Relaxed structures: TiNb4N5

In TiNb4N5, every Ti atom was replaced by Zr or Hf. Each began in the structure of TiNb4N5, and the atoms and the lattice relaxed within its symmetry.

ZrNb4N5 (C2/m), unstable to distortion according to a learned potential, relaxed in PBEsol (VASP):
{"group": "C2/m", "cell": {"a": 10.404, "b": 3.113, "c": 7.597, "beta": 119.07}, "sites": [["N", "2c", 0, 0, 0.5], ["N", "4i", 0.0989, 0.5, 0.8911], ["N", "4i", 0.1951, 0, 0.2979], ["Nb", "4i", 0.1087, 0.5, 0.4156], ["Nb", "4i", 0.2007, 0, 0.7992], ["Zr", "2a", 0, 0, 0]]}

HfNb4N5 (C2/m), unstable to distortion according to a learned potential, relaxed in PBEsol (VASP):
{"group": "C2/m", "cell": {"a": 10.436, "b": 3.098, "c": 7.545, "beta": 118.82}, "sites": [["Hf", "2a", 0, 0, 0], ["N", "2c", 0, 0, 0.5], ["N", "4i", 0.095, 0.5, 0.8922], ["N", "4i", 0.1912, 0, 0.2934], ["Nb", "4i", 0.1104, 0.5, 0.4206], ["Nb", "4i", 0.2003, 0, 0.7991]]}
